Crystal record: AgAuB2C2 (P-3m1)

This crystal was derived from LiAuB2C2 (P-3m1; itself made from LiBC by substitution) by replacing Li by Ag.

The geometry is from rev-vdW-DF2 (Quantum ESPRESSO, 80 Ry cutoff) under symmetry constraints.

Computing times, on virtual CPUs of a shared server
Method | k-points | One run
rev-vdW-DF2 (Quantum ESPRESSO) | 15×15×3 | 2 min on 6 CPUs
r2SCAN+rVV10 (VASP) | 15×15×3 | not given
One run is the wall time to compute the 6-atom cell from scratch, at fixed geometry with those k-points, plus any analysis of its bands, orbitals and charges, which differs between methods.

A machine-learned potential finds that this structure, once disturbed, distorts and gains at least 20 meV per atom. The density of states is a broadened average over interpolated bands, and can be 20% or more from the value at the Fermi level itself. The formation energy's elemental references include diamond-cubic C.

The crystal is trigonal (P-3m1). Its primitive cell in POSCAR format:
AgAuB2C2
1.0
2.7571 0 0
-1.3785 2.3877 0
0 0 10.2272
Ag B C Au
1 2 2 1
Direct
0 0 0.5
0.3333 0.6667 0.285
0.6667 0.3333 0.715
0.3333 0.6667 0.7129
0.6667 0.3333 0.2871
0 0 0

Property | rev-vdW-DF2
Formation energy (eV/atom) | 0.323
Volume per atom (Å³) | 11.22
Density of states at E_F (states/eV per atom) | 0.23

It has no band gap in rev-vdW-DF2.

In rev-vdW-DF2 it is unstable against its elements.